Relaxed structures from a DFT study of interstitial Ru in Y3Al5O12 (Ia-3d)

They can include metastable forms and reference structures, such as a clean host or a free molecule. Learned potentials proposed many of the starting structures, and made any amorphous part.

A periodic cell (Al20O48RuY12, charge +2), relaxed in r2SCAN:
81
Lattice="6.0052 6.0052 -6.0052 6.0052 6.0052 6.0052 6.0052 -6.0052 -6.0052" pbc="T T T"
O 11.603 0.657 -10.219
Al 9.041 -2.924 -8.985
Al 10.482 0.021 -9.014
O 13.252 2.41 -8.638
O 9.361 1.237 -8.404
Al 12.027 3.003 -7.509
O 8.388 3.421 -7.23
O 7.781 -0.344 -6.64
O 6.606 -4.235 -6.407
O 12.584 4.259 -6.395
O 11.458 1.78 -6.347
Al 11.938 -0.025 -6.067
Al 8.997 -1.466 -6.031
Al 6.031 0.023 -6.028
Y 8.985 1.533 -6.022
Al 8.992 4.526 -5.994
Y 14.983 4.578 -6.037
Al 17.92 6.01 -5.932
O 6.609 1.811 -5.659
O 10.212 -0.33 -5.427
O 7.767 5.66 -5.408
O 13.773 6.411 -5.383
O 14.427 2.634 -5.007
O 8.362 -2.586 -4.825
O 9.611 3.394 -4.806
Y 5.995 -2.983 -4.517
Al 5.963 2.991 -4.503
Y 11.944 3.073 -4.52
O 6.313 -0.569 -4.231
O 11.628 5.412 -4.231
O 12.389 0.605 -4.017
O 8.611 1.248 -3.653
O 15.352 4.811 -3.613
O 9.363 7.256 -3.631
O 4.751 2.39 -3.356
O 7.199 3.615 -3.394
O 13.209 8.413 -3.38
Al 9.012 -2.899 -3.105
Y 7.481 5.998 -3.092
Y 10.445 0.039 -3.002
Al 7.471 0.052 -3.043
Al 8.979 3.009 -3.037
Al 10.495 6.03 -3.044
Y 13.49 6.038 -3.015
Al 14.996 8.993 -3.008
Y 4.542 -0.073 -2.872
O 13.24 3.567 -2.693
O 4.781 -2.409 -2.63
O 10.76 2.441 -2.639
O 8.6 -1.153 -2.451
O 2.6 1.18 -2.461
O 9.35 4.82 -2.439
O 6.378 0.636 -1.784
O 5.641 5.426 -1.823
O 11.598 6.633 -1.805
Y 6.005 3.009 -1.513
Al 12.019 2.995 -1.529
Y 12.006 9.022 -1.517
O 9.714 8.847 -1.404
O 8.378 2.64 -1.247
O 3.59 3.377 -1.214
O 4.197 -0.335 -0.594
O 10.169 0.419 -0.579
O 7.841 6.419 -0.574
O 11.425 4.235 -0.401
Al 9.149 7.636 -0.406
Y 9.089 4.477 -0.162
Al 6.007 0.037 0.005
Al 8.962 1.547 0.013
Y 3.022 1.537 0.057
O 6.626 4.27 0.324
O 5.402 1.818 0.364
O 11.322 10.228 0.443
O 10.227 6.499 0.455
O 9.584 2.708 1.199
Al 6.026 3.056 1.469
Ru 8.363 6.657 1.488
O 4.794 3.699 2.531
O 8.517 4.796 2.527
Al 7.385 5.879 3.388
O 6.172 5.306 4.38

A periodic cell (Al20O48RuY12, charge +1, atomic moments summing to 1 μB), relaxed in r2SCAN:
81
Lattice="6.0052 6.0052 -6.0052 6.0052 6.0052 6.0052 6.0052 -6.0052 -6.0052" pbc="T T T"
Al 11.999 0.023 -11.972
O 11.735 0.746 -10.237
Al 10.525 0.365 -9.035
O 13.242 2.416 -8.627
O 9.324 1.358 -8.281
Al 12.026 2.99 -7.493
O 8.347 3.425 -7.208
O 7.786 -0.429 -6.683
O 6.605 -4.222 -6.417
O 11.412 1.773 -6.363
O 12.599 4.182 -6.327
Al 9.018 -1.534 -6.097
Y 9.02 1.464 -6.033
Al 8.988 4.49 -5.987
Y 14.897 4.517 -6.019
Al 11.971 5.967 -5.976
O 6.731 1.72 -5.746
O 10.208 -0.413 -5.435
O 5.373 4.113 -5.363
O 7.77 5.618 -5.384
O 13.689 6.445 -5.441
O 8.442 -2.662 -4.855
O 14.276 2.546 -4.768
O 9.609 3.338 -4.798
Y 6.057 -2.976 -4.516
Al 6.334 2.823 -4.488
Y 11.892 3 -4.524
O 6.385 -0.639 -4.242
O 12.339 0.516 -4.185
O 11.608 5.391 -4.205
O 15.323 5.419 -3.903
O 8.596 1.195 -3.602
O 9.352 7.2 -3.587
Ru 4.444 3.829 -3.369
O 13.171 8.422 -3.356
O 5.285 1.961 -3.349
O 7.372 3.617 -3.334
Y 4.516 -0.11 -2.976
Al 7.494 -0.049 -3.006
Y 10.464 -0.038 -2.993
Al 9.059 2.982 -2.973
Y 7.508 5.961 -2.975
Al 10.492 5.996 -2.983
Y 13.455 6.118 -3.023
Al 9.005 8.986 -2.995
Al 14.534 2.692 -2.948
O 4.806 -2.414 -2.623
O 10.761 2.323 -2.634
O 13.079 3.613 -2.639
O 8.628 -1.251 -2.403
O 9.42 4.763 -2.357
O 2.556 1.05 -2.34
O 5.554 5.525 -1.845
O 11.6 6.621 -1.772
O 6.406 0.443 -1.721
Y 6.206 2.767 -1.459
Al 11.904 2.982 -1.482
Y 11.955 8.989 -1.476
O 3.571 3.335 -1.399
O 8.476 2.592 -1.186
O 9.594 8.646 -1.165
O 4.203 -0.399 -0.583
O 10.213 0.308 -0.559
O 7.775 6.331 -0.606
O 11.362 4.201 -0.353
Y 2.998 1.45 0.04
Y 9.007 4.484 0.022
Al 5.983 5.97 -0.006
Al 12.006 5.968 -0.023
Al 8.984 7.47 0.007
Al 9.02 1.462 0.063
O 6.588 4.173 0.33
O 5.319 1.773 0.384
O 10.217 6.363 0.613
O 9.612 2.592 1.273
Al 5.952 2.999 1.496
O 8.615 4.744 2.381
O 4.761 3.592 2.648
Al 8.971 3.039 3.036
Al 7.428 5.854 3.031
O 6.3 5.316 4.287

A periodic cell (Al20O48RuY12, charge +1, atomic moments summing to 1 μB), relaxed in r2SCAN:
81
Lattice="6.0052 6.0052 -6.0052 6.0052 6.0052 6.0052 6.0052 -6.0052 -6.0052" pbc="T T T"
O 11.598 0.624 -10.239
Al 10.489 0.017 -9.02
O 10.859 3.141 -8.81
O 13.306 2.353 -8.679
O 9.31 1.183 -8.395
Al 12.11 2.831 -7.516
O 8.75 3.538 -7.237
O 7.805 -0.356 -6.625
O 6.593 -4.232 -6.406
O 11.421 1.733 -6.339
O 12.639 4.133 -6.343
Al 9.016 -1.474 -6.003
Y 9.042 1.506 -6.043
Y 14.994 4.514 -6.003
O 10.179 5.805 -5.919
Al 12.033 6.117 -5.819
O 6.66 1.87 -5.682
Al 8.943 4.535 -5.734
O 10.216 -0.347 -5.384
O 7.677 5.644 -5.358
O 13.8 6.385 -5.402
O 8.394 -2.613 -4.81
O 14.444 2.602 -4.8
O 9.569 3.281 -4.707
Y 6.05 -2.993 -4.578
Y 12.01 2.978 -4.484
Al 6.044 3.087 -4.538
O 6.35 -0.572 -4.296
O 12.388 0.601 -4.186
O 11.746 5.363 -4.118
O 15.361 4.803 -3.621
O 9.409 7.233 -3.62
O 8.545 1.184 -3.534
Y 4.455 0.374 -3.433
O 4.806 2.537 -3.401
O 7.22 3.655 -3.374
O 13.238 8.495 -3.317
Al 7.426 -0.071 -2.98
Y 10.474 0.011 -3.002
Al 8.966 2.96 -2.972
Al 14.984 3.059 -3.002
Y 7.499 6.034 -3.015
Al 10.522 6.009 -3.009
Y 13.521 5.977 -2.949
O 10.764 2.373 -2.615
O 13.225 3.59 -2.628
O 8.601 -1.242 -2.403
O 2.632 1.252 -2.393
O 9.374 4.797 -2.413
O 6.141 0.356 -1.766
O 5.615 5.417 -1.791
O 11.662 6.654 -1.813
Ru 4.573 -1.327 -1.518
Al 11.991 2.99 -1.524
Y 5.968 3.11 -1.496
Y 11.907 9.021 -1.524
O 9.623 8.68 -1.253
O 8.317 2.625 -1.238
O 3.609 3.405 -1.22
O 10.195 0.366 -0.642
O 7.773 6.399 -0.639
O 11.414 4.231 -0.418
Al 8.982 1.501 -0.053
Y 9.016 4.511 -0.067
Al 12.049 6.013 -0.084
Al 8.977 7.541 -0.094
Al 11.959 0.006 -0.009
Y 2.931 1.554 -0.026
Al 6.017 6.01 0.031
O 11.359 10.242 0.34
O 5.516 1.884 0.364
O 6.64 4.28 0.369
O 10.243 6.426 0.398
O 9.561 2.644 1.126
Al 6.051 3.083 1.514
O 8.726 4.837 2.334
O 4.78 3.644 2.599
Al 9.02 2.946 2.892
Al 3.022 3.005 2.968
Al 7.53 5.985 3.021
O 6.387 5.366 4.218

A periodic cell (Al20O48RuY12), relaxed in r2SCAN:
81
Lattice="6.0052 6.0052 -6.0052 6.0052 6.0052 6.0052 6.0052 -6.0052 -6.0052" pbc="T T T"
O 11.654 0.641 -10.206
O 9.513 -1.324 -9.465
Al 10.565 -0.004 -8.975
Al 9.009 3.007 -8.986
O 13.243 2.447 -8.603
O 9.401 1.192 -8.397
Al 11.959 2.954 -7.497
O 8.44 3.387 -7.201
O 7.816 -0.384 -6.592
Y 14.524 4.843 -6.638
O 6.613 -4.199 -6.366
O 11.405 1.753 -6.353
O 12.44 4.2 -6.341
Al 6.049 -5.945 -6.009
Al 9.026 -1.507 -5.984
Y 9.027 1.51 -6.006
Al 9.022 4.528 -5.982
Al 11.943 6.044 -5.939
O 6.682 1.739 -5.603
O 5.853 4.309 -5.568
O 10.243 -0.378 -5.392
O 7.886 5.725 -5.363
O 13.778 6.465 -5.325
O 8.395 -2.684 -4.826
O 9.637 3.398 -4.781
O 14.291 2.481 -4.66
Y 6.019 -2.993 -4.498
Y 12.026 2.998 -4.471
Al 6.088 2.921 -4.436
O 6.337 -0.603 -4.244
O 12.397 0.596 -4.21
O 11.657 5.416 -4.182
O 8.675 1.279 -3.631
O 9.409 7.226 -3.575
O 7.268 3.599 -3.304
O 13.248 8.406 -3.318
Al 7.508 0.076 -3.157
O 4.918 2.243 -3.204
Y 4.522 -0.031 -2.951
Y 10.558 0.029 -3.038
Al 9.046 3.03 -2.982
Y 7.541 5.991 -3.011
Al 10.539 6.021 -2.961
Y 13.55 5.979 -2.977
Al 2.994 2.943 -2.872
O 8.663 -1.194 -2.758
O 4.786 -2.417 -2.627
O 10.82 2.417 -2.637
O 13.246 3.626 -2.583
O 9.409 4.805 -2.377
O 2.641 1.194 -2.322
O 5.694 5.397 -1.764
O 11.679 6.618 -1.764
O 6.527 0.49 -1.741
Al 12.011 3.013 -1.484
Y 6.07 3.017 -1.446
Y 12.014 9.054 -1.439
O 8.44 2.655 -1.179
O 3.645 3.359 -1.165
O 9.596 8.632 -1.221
O 10.212 0.434 -0.667
O 4.233 -0.343 -0.605
O 7.801 6.363 -0.604
O 11.406 4.218 -0.363
Y 3.03 1.506 0.014
Y 9.029 4.519 0.026
Al 6.03 5.994 0.017
Al 12.01 6.003 -0.007
Al 8.997 7.489 0.031
Al 9.047 1.548 0.055
O 5.41 1.8 0.393
O 6.639 4.217 0.419
O 10.225 6.356 0.605
Ru 9.937 9.636 0.717
O 9.639 2.664 1.255
Al 6.043 2.995 1.545
O 8.66 4.802 2.42
O 4.817 3.597 2.65
Al 3.04 2.98 2.925
Al 7.529 6.011 3.013
O 6.382 5.439 4.213

A periodic cell (Al40O96RuY24, charge +2), relaxed in r2SCAN:
161
Lattice="0 0 -12.0104 0 12.0104 0 12.0104 0 0" pbc="T T T"
Al 5.986 0.02 -12.006
Al 9.012 1.5 -11.998
Al 2.997 4.501 -12.001
O 0.62 7.776 -11.689
O 5.373 1.8 -11.644
O 6.616 4.218 -11.642
O 7.769 0.39 -11.427
O 4.215 5.626 -11.403
O 10.231 6.387 -11.4
O 1.783 11.651 -11.425
O 11.391 10.288 -11.318
O 9.606 2.642 -10.777
O 2.386 3.364 -10.775
O 8.35 8.591 -10.825
O 3.607 9.37 -10.798
Y 0.035 3.073 -10.552
Al 5.979 3.016 -10.517
Al 0.091 8.866 -10.476
Y 5.984 8.998 -10.505
O 11.617 0.63 -10.334
O 0.345 5.401 -10.205
O 6.363 6.589 -10.22
O 5.65 11.402 -10.229
Al 10.843 11.153 -9.756
O 9.213 10.7 -9.737
O 3.405 1.211 -9.608
O 8.665 4.788 -9.588
O 2.626 7.202 -9.619
O 7.177 2.42 -9.382
O 4.775 3.621 -9.373
O 10.802 8.425 -9.373
O 1.268 9.555 -9.379
Y 1.621 11.939 -9.055
Al 4.552 -0.001 -9.002
Al 3.041 2.994 -9.002
Al 8.909 3.007 -9.01
Al 1.501 6.001 -8.998
Y 4.498 5.989 -9.006
Al 7.491 5.986 -9.005
Y 10.488 6.042 -9.004
Al 3.032 8.975 -8.999
Al 8.921 8.957 -9.018
Y 7.543 12.002 -8.989
O 1.21 2.345 -8.593
O 10.841 3.472 -8.577
O 4.78 8.377 -8.633
O 7.188 9.583 -8.629
Ru 11.226 1.342 -8.402
O 2.583 4.754 -8.387
O 8.626 7.206 -8.41
O 3.411 10.788 -8.4
O 9.216 1.255 -8.329
O 11.621 11.274 -8.141
O 5.652 0.612 -7.781
O 6.362 5.399 -7.786
O 0.365 6.62 -7.788
Y 5.994 3.003 -7.494
Y 0.024 8.974 -7.485
Al 5.983 8.994 -7.493
Al 0.174 3.215 -7.422
O 9.606 9.37 -7.258
O 3.589 2.636 -7.209
O 8.373 3.416 -7.207
O 2.403 8.642 -7.211
O 1.741 0.36 -6.607
O 10.247 5.633 -6.616
O 4.218 6.381 -6.606
O 7.775 11.625 -6.584
O 11.438 1.869 -6.38
O 6.613 7.795 -6.362
O 5.376 10.217 -6.372
O 0.688 4.326 -6.263
Al 2.98 1.501 -5.999
Y 8.933 1.518 -5.996
Al 9.01 4.522 -5.993
Al 6.011 6.013 -5.998
Al 0.009 6.066 -5.958
Al 3.018 7.52 -5.99
Y 8.994 7.519 -5.998
Y 3.021 10.506 -5.998
Al 9.029 10.518 -6.044
Al 5.995 12.003 -6.005
Al 0.046 0.019 -5.874
Y 3.047 4.527 -5.947
O 0.569 10.248 -5.658
O 6.601 1.787 -5.624
O 5.4 4.225 -5.625
O 11.401 7.817 -5.623
O 10.263 11.677 -5.486
O 4.197 0.37 -5.408
O 7.799 5.654 -5.388
O 1.796 6.425 -5.359
O 2.373 2.625 -4.781
O 9.615 3.381 -4.783
O 3.606 8.658 -4.778
O 8.433 9.398 -4.804
Al 5.997 3.006 -4.495
Y 11.985 3.052 -4.454
Y 6.006 9.018 -4.5
Al 11.997 9.037 -4.496
O 0.355 0.624 -4.166
O 11.628 5.427 -4.201
O 5.628 6.619 -4.212
O 6.347 11.406 -4.218
O 8.632 1.213 -3.61
O 3.367 4.793 -3.599
O 9.374 7.241 -3.601
O 2.61 10.802 -3.606
O 4.775 2.402 -3.371
O 7.218 3.606 -3.368
O 1.189 8.431 -3.354
O 10.792 9.654 -3.366
Al 1.499 -0.001 -2.97
Y 4.494 0.007 -3.001
Al 7.478 0.012 -3.015
Y 10.469 0.013 -2.988
Al 2.995 3.004 -2.997
Al 8.997 3.013 -2.996
Y 1.499 6.018 -2.996
Al 4.501 6.011 -2.995
Y 7.497 6.01 -3.002
Al 10.495 6.024 -2.991
Al 2.998 9.018 -2.998
Al 9.005 9.017 -3.022
O 10.787 2.399 -2.622
O 1.202 3.634 -2.641
O 7.224 8.42 -2.627
O 4.774 9.617 -2.63
O 2.619 1.218 -2.377
O 9.376 4.797 -2.394
O 3.361 7.227 -2.395
O 8.609 10.8 -2.414
O 6.359 0.614 -1.791
O 5.631 5.399 -1.785
O 11.634 6.629 -1.784
O 0.353 11.379 -1.76
Y 6.003 3.007 -1.503
Al 12 3.036 -1.516
Y 0.004 9.006 -1.517
Al 5.982 8.997 -1.508
O 8.415 2.631 -1.212
O 3.593 3.375 -1.211
O 9.647 8.665 -1.207
O 2.379 9.384 -1.211
O 10.215 0.325 -0.599
O 1.777 5.625 -0.592
O 7.797 6.368 -0.622
O 4.213 11.646 -0.605
O 0.617 1.826 -0.403
O 11.395 4.233 -0.376
O 5.392 7.783 -0.371
O 6.575 10.225 -0.381
Al 0.041 0.089 -0.087
Y 8.829 10.486 -0.089
Y 3.034 1.511 -0.012
Y 8.997 4.501 -0.004
Al 6.007 5.999 -0.001
Al 12 6.002 -0.021
Y 3.029 7.494 -0.02
Al 9.011 7.498 -0.021
Al 3.011 10.506 -0.005

A periodic cell (Al40O96RuY24, charge +4, atomic moments summing to 1.9 μB), relaxed in r2SCAN:
161
Lattice="0 0 -12.0104 0 12.0104 0 12.0104 0 0" pbc="T T T"
Al 5.898 0.001 -11.99
Y 2.977 1.505 -11.987
Al 2.983 4.517 -11.995
Y 9.011 4.527 -11.995
Al 0.001 6.004 -12.008
Y 3.007 7.502 -12.006
Al 8.99 7.49 -12.005
Al 2.984 10.497 -11.987
Al 0.054 11.994 -11.96
Al 9.178 1.495 -11.851
Y 9.066 10.455 -11.914
O 6.645 4.209 -11.668
O 7.836 0.379 -11.576
O 5.356 1.808 -11.607
O 0.61 7.785 -11.636
O 11.419 10.217 -11.632
O 4.224 5.635 -11.414
O 10.204 6.36 -11.41
O 1.79 11.639 -11.361
O 2.396 3.376 -10.78
O 8.395 8.621 -10.786
O 3.616 9.373 -10.783
O 9.664 2.69 -10.746
Y 0.05 3.039 -10.483
Al 6.011 3.021 -10.509
Al 0.023 8.999 -10.498
Y 5.988 8.994 -10.512
O 11.625 0.6 -10.199
O 0.365 5.397 -10.216
O 6.374 6.612 -10.234
O 5.642 11.425 -10.238
O 3.362 1.211 -9.598
O 8.634 4.794 -9.622
O 2.631 7.224 -9.599
O 9.367 10.811 -9.621
O 7.242 2.381 -9.405
O 4.804 3.619 -9.369
O 10.803 8.384 -9.4
O 1.217 9.628 -9.357
Y 7.486 0.024 -9.102
Y 1.505 0 -8.988
Al 10.509 0.002 -8.985
Al 3.012 3.004 -8.996
Al 9.005 3.046 -8.998
Al 1.504 6.001 -8.997
Y 4.495 6.009 -9.006
Al 7.495 6.001 -9.015
Y 10.515 6.006 -9.008
Al 3.014 9.006 -9.001
Al 9.011 8.957 -9.039
Al 4.492 12.004 -9.019
O 1.222 2.382 -8.614
O 10.79 3.595 -8.606
O 4.808 8.406 -8.63
O 7.253 9.653 -8.61
O 9.341 1.197 -8.378
O 2.633 4.784 -8.389
O 8.627 7.209 -8.403
O 3.38 10.794 -8.388
O 5.679 0.572 -7.826
O 6.375 5.398 -7.789
O 0.367 6.609 -7.78
O 11.551 11.41 -7.701
Al 0.006 2.99 -7.494
Y 5.991 3.03 -7.512
Y 0.051 8.945 -7.508
Al 6.025 9.008 -7.505
O 9.69 9.274 -7.297
O 3.635 2.626 -7.216
O 8.388 3.397 -7.231
O 2.396 8.639 -7.205
O 1.807 0.359 -6.613
O 10.21 5.646 -6.611
O 4.222 6.372 -6.595
O 0.592 4.21 -6.366
O 6.638 7.795 -6.36
O 5.397 10.218 -6.365
O 7.83 11.598 -6.395
O 11.397 1.755 -6.349
Al 9.186 10.447 -6.215
Al 5.885 0.027 -6.091
Y 9.052 1.591 -6.112
Al 0.1 0.022 -5.997
Al 3.006 1.512 -6.006
Y 3.004 4.505 -6.004
Al 8.995 4.523 -6.015
Al 5.999 5.984 -6.013
Al 12.009 6 -5.994
Y 9.004 7.45 -6.036
Al 2.986 7.486 -6.004
Y 2.999 10.489 -5.997
O 6.61 1.749 -5.642
O 5.426 4.205 -5.625
O 11.376 7.789 -5.608
O 0.538 10.239 -5.614
O 4.21 0.366 -5.402
O 7.785 5.629 -5.381
O 1.77 6.368 -5.392
O 10.063 11.627 -5.188
O 2.374 2.627 -4.797
O 9.6 3.372 -4.815
O 3.589 8.618 -4.782
O 8.447 9.494 -4.803
Y 0.041 3.032 -4.504
Al 6.014 2.977 -4.497
Y 5.856 8.882 -4.508
Al 11.975 9.008 -4.48
Ru 8.128 11.42 -4.277
O 0.402 0.588 -4.207
O 11.626 5.376 -4.21
O 5.623 6.601 -4.21
O 6.306 11.326 -4.244
O 8.567 1.234 -3.552
O 3.354 4.789 -3.612
O 9.364 7.181 -3.621
O 2.66 10.787 -3.622
O 4.763 2.406 -3.395
O 1.195 8.423 -3.363
O 7.224 3.571 -3.318
O 10.741 9.617 -3.324
Al 9.05 3.097 -3.062
Y 4.51 0.013 -2.97
Al 2.982 3.006 -3.019
Y 1.494 6.01 -2.999
Al 4.47 6.008 -3.001
Y 7.471 5.978 -2.998
Al 10.512 5.981 -2.991
Al 9.064 8.85 -2.957
Al 2.986 9.01 -2.982
Al 1.565 11.999 -3.001
Y 10.703 0.059 -2.888
O 7.252 8.482 -2.681
O 10.788 2.401 -2.646
O 1.207 3.6 -2.634
O 4.785 9.617 -2.629
O 2.655 1.218 -2.393
O 9.364 4.771 -2.37
O 3.355 7.229 -2.396
O 8.584 11.091 -2.36
Al 7.899 0.744 -1.934
O 5.611 5.413 -1.79
O 11.619 6.623 -1.783
O 0.443 11.403 -1.765
O 6.221 0.714 -1.72
Al 0.007 3.012 -1.489
Y 5.815 3.1 -1.479
Y 0.041 8.986 -1.476
Al 6.027 9.049 -1.507
O 8.45 2.356 -1.255
O 3.569 3.383 -1.214
O 9.573 8.661 -1.2
O 2.384 9.377 -1.203
O 10.272 0.35 -0.593
O 1.773 5.637 -0.607
O 7.79 6.373 -0.636
O 4.178 11.634 -0.596
O 0.592 1.784 -0.356
O 11.387 4.217 -0.37
O 5.429 7.813 -0.387
O 6.625 10.261 -0.37
Al 6.002 6.027 0

A periodic cell (Al40O96RuY24), relaxed in r2SCAN:
161
Lattice="0 0 -12.0104 0 12.0104 0 12.0104 0 0" pbc="T T T"
Al 6.016 0.016 -12.008
Al 9.002 7.513 -12.008
Y 8.994 10.513 -12.006
O 5.43 1.812 -11.671
O 6.619 4.232 -11.651
O 0.597 7.788 -11.657
O 11.382 10.211 -11.635
O 1.733 11.63 -11.577
O 7.799 0.378 -11.405
O 4.239 5.664 -11.432
O 10.218 6.382 -11.405
O 9.583 2.663 -10.82
O 2.455 3.46 -10.804
O 8.391 8.639 -10.792
O 3.607 9.384 -10.779
Y 11.983 3.072 -10.553
Al 6.011 3.018 -10.52
Y 6.019 9.017 -10.506
Al 11.981 8.976 -10.518
O 11.471 0.64 -10.346
O 0.367 5.422 -10.229
O 6.39 6.613 -10.231
O 5.651 11.418 -10.234
Ru 1.501 0.941 -9.949
O 3.541 1.337 -9.647
O 8.632 4.79 -9.615
O 2.666 7.182 -9.622
O 9.358 10.786 -9.606
O 7.213 2.396 -9.386
O 4.833 3.669 -9.37
O 10.771 8.387 -9.372
O 1.223 9.413 -9.362
Al 4.522 0.014 -9.016
Y 7.506 0.003 -9.012
Al 10.491 0.009 -9.023
Al 8.996 3 -9.024
Al 3.062 3.078 -9.014
Al 1.512 5.992 -9.009
Y 4.532 5.993 -9.015
Al 7.508 6.006 -9.009
Y 10.492 5.985 -9.018
Al 3.07 8.912 -8.998
Al 8.991 9.004 -9
O 1.269 2.568 -8.628
O 10.781 3.601 -8.643
O 4.824 8.341 -8.635
O 7.212 9.612 -8.627
O 9.361 1.226 -8.417
O 2.668 4.822 -8.366
O 8.636 7.215 -8.401
Y 1.501 11.37 -8.367
O 3.563 10.703 -8.349
O 5.654 0.597 -7.783
O 6.387 5.407 -7.784
O 0.367 6.588 -7.788
O 11.449 11.351 -7.701
Y 6.019 2.998 -7.511
Al 11.997 3.005 -7.51
Y 11.937 8.868 -7.466
Al 6.006 9 -7.494
O 3.63 2.627 -7.209
O 8.393 3.369 -7.23
O 2.425 8.642 -7.194
O 9.595 9.337 -7.198
O 10.216 5.63 -6.615
O 4.228 6.374 -6.592
O 7.801 11.63 -6.61
O 1.779 0.354 -6.411
O 11.405 1.772 -6.381
O 0.59 4.212 -6.37
O 6.619 7.786 -6.364
O 5.417 10.2 -6.334
Al 3.032 1.51 -5.973
Y 8.994 1.498 -6.015
Y 3.012 4.502 -6.007
Al 8.999 4.498 -6.016
Al 6.007 5.999 -6.001
Al 12.001 5.972 -5.991
Al 3.008 7.49 -5.988
Y 8.98 7.488 -5.992
Al 9.006 10.496 -5.997
Al 6.021 12.003 -6.002
Y 3.075 10.468 -5.865
Al 11.943 12.001 -5.91
O 6.621 1.784 -5.637
O 5.404 4.213 -5.641
O 11.397 7.754 -5.6
O 0.577 10.197 -5.639
O 4.241 0.365 -5.384
O 7.789 5.623 -5.396
O 1.78 6.366 -5.4
O 10.188 11.638 -5.339
O 2.406 2.649 -4.785
O 9.605 3.366 -4.808
O 3.616 8.602 -4.751
O 8.393 9.367 -4.783
Al 6.011 3 -4.511
Y 12.005 3.002 -4.511
Y 6.033 8.994 -4.485
Al 12.005 8.991 -4.487
O 0.336 0.614 -4.18
O 11.633 5.386 -4.213
O 5.645 6.612 -4.214
O 6.376 11.403 -4.213
O 8.622 1.223 -3.61
O 3.378 4.804 -3.621
O 9.367 7.217 -3.61
O 2.636 10.791 -3.584
O 4.795 2.398 -3.38
O 7.22 3.616 -3.385
O 1.222 8.402 -3.364
O 10.784 9.595 -3.371
Al 1.49 0.001 -2.989
Y 4.52 0.011 -2.981
Al 7.504 0 -3.004
Y 10.48 0.008 -2.99
Al 3.007 3.02 -3.019
Al 8.998 3.009 -3.017
Y 1.501 6.004 -3.002
Al 4.51 6.009 -3.003
Y 7.506 6 -2.998
Al 10.503 6.006 -3.006
Al 3.012 8.994 -2.969
Al 9.005 9.003 -2.997
O 10.774 2.425 -2.662
O 1.214 3.625 -2.654
O 7.223 8.398 -2.621
O 4.797 9.618 -2.627
O 2.635 1.221 -2.419
O 9.369 4.794 -2.406
O 3.379 7.216 -2.383
O 8.625 10.787 -2.405
O 6.38 0.607 -1.788
O 5.643 5.407 -1.792
O 11.634 6.623 -1.801
O 0.334 11.369 -1.82
Y 6.018 3.019 -1.512
Al 11.987 3.035 -1.539
Al 6.014 9.019 -1.495
Y 12 9.009 -1.499
O 3.615 3.408 -1.252
O 8.393 2.643 -1.23
O 9.608 8.643 -1.211
O 2.412 9.372 -1.209
O 10.179 0.362 -0.667
O 1.789 5.657 -0.623
O 7.792 6.387 -0.614
O 4.231 11.646 -0.598
O 0.546 1.796 -0.459
O 11.397 4.255 -0.405
O 5.407 7.81 -0.364
O 6.62 10.232 -0.367
Al 11.951 0.007 -0.076
Y 3.029 1.546 -0.07
Al 9.001 1.512 -0.016
Al 3.026 4.541 -0.032
Y 8.994 4.514 -0.017
Al 6.014 6.019 -0.006
Al 12.006 6.022 -0.017
Y 3.007 7.513 0.001
Al 3.015 10.512 -0.002
